Relaxed structures: Ir2RhGa4

In Ir2RhGa4, one Rh atom in 4 was replaced by Co, Ru or Ag. All runs used one cell of 28 atoms, in which the atoms and the lattice relaxed.

Co substituting for Rh in Ir2RhGa4 (I4/mmm), 1 in 4, relaxed in r2SCAN:
{"group": "I4/mmm", "cell": {"a": 8.49, "c": 11.668}, "sites": [["Co", "2a", 0, 0, 0], ["Ga", "16n", 0, 0.2352, 0.1261], ["Ga", "16n", 0, 0.255, 0.3759], ["Ir", "8f", 0.25, 0.25, 0.25], ["Ir", "8h", 0.2495, 0.2495, 0.5], ["Rh", "2b", 0, 0, 0.5], ["Rh", "4d", 0, 0.5, 0.25]]}

Co substituting for Rh in Ir2RhGa4 (I4/mmm), 1 in 4, relaxed in PBEsol:
{"group": "I4/mmm", "cell": {"a": 8.471, "c": 11.647}, "sites": [["Co", "2a", 0, 0, 0], ["Ga", "16n", 0, 0.2371, 0.1256], ["Ga", "16n", 0, 0.2545, 0.3759], ["Ir", "8f", 0.25, 0.25, 0.25], ["Ir", "8h", 0.2494, 0.2494, 0.5], ["Rh", "2b", 0, 0, 0.5], ["Rh", "4d", 0, 0.5, 0.25]]}

Ru substituting for Rh in Ir2RhGa4 (I4/mmm), 1 in 4, relaxed in r2SCAN:
{"group": "I4/mmm", "cell": {"a": 8.52, "c": 11.696}, "sites": [["Ga", "16n", 0, 0.2459, 0.1262], ["Ga", "16n", 0, 0.2521, 0.3755], ["Ir", "8f", 0.25, 0.25, 0.25], ["Ir", "8h", 0.2491, 0.2491, 0.5], ["Rh", "2b", 0, 0, 0.5], ["Rh", "4d", 0, 0.5, 0.25], ["Ru", "2a", 0, 0, 0]]}

Ru substituting for Rh in Ir2RhGa4 (I4/mmm), 1 in 4, relaxed in PBEsol:
{"group": "I4/mmm", "cell": {"a": 8.501, "c": 11.665}, "sites": [["Ga", "16n", 0, 0.2466, 0.126], ["Ga", "16n", 0, 0.2517, 0.3754], ["Ir", "8f", 0.25, 0.25, 0.25], ["Ir", "8h", 0.2493, 0.2493, 0.5], ["Rh", "2b", 0, 0, 0.5], ["Rh", "4d", 0, 0.5, 0.25], ["Ru", "2a", 0, 0, 0]]}

Ag substituting for Rh in Ir2RhGa4 (I4/mmm), 1 in 4, relaxed in r2SCAN:
{"group": "I4/mmm", "cell": {"a": 8.613, "c": 11.648}, "sites": [["Ag", "2a", 0, 0, 0], ["Ga", "16n", 0, 0.2416, 0.3727], ["Ga", "16n", 0, 0.2706, 0.1222], ["Ir", "8f", 0.25, 0.25, 0.25], ["Ir", "8h", 0.2457, 0.2457, 0], ["Rh", "2b", 0, 0, 0.5], ["Rh", "4d", 0, 0.5, 0.25]]}

Ag substituting for Rh in Ir2RhGa4 (I4/mmm), 1 in 4, relaxed in PBEsol:
{"group": "I4/mmm", "cell": {"a": 8.587, "c": 11.625}, "sites": [["Ag", "2a", 0, 0, 0], ["Ga", "16n", 0, 0.2428, 0.3732], ["Ga", "16n", 0, 0.2685, 0.1227], ["Ir", "8f", 0.25, 0.25, 0.25], ["Ir", "8h", 0.2461, 0.2461, 0], ["Rh", "2b", 0, 0, 0.5], ["Rh", "4d", 0, 0.5, 0.25]]}
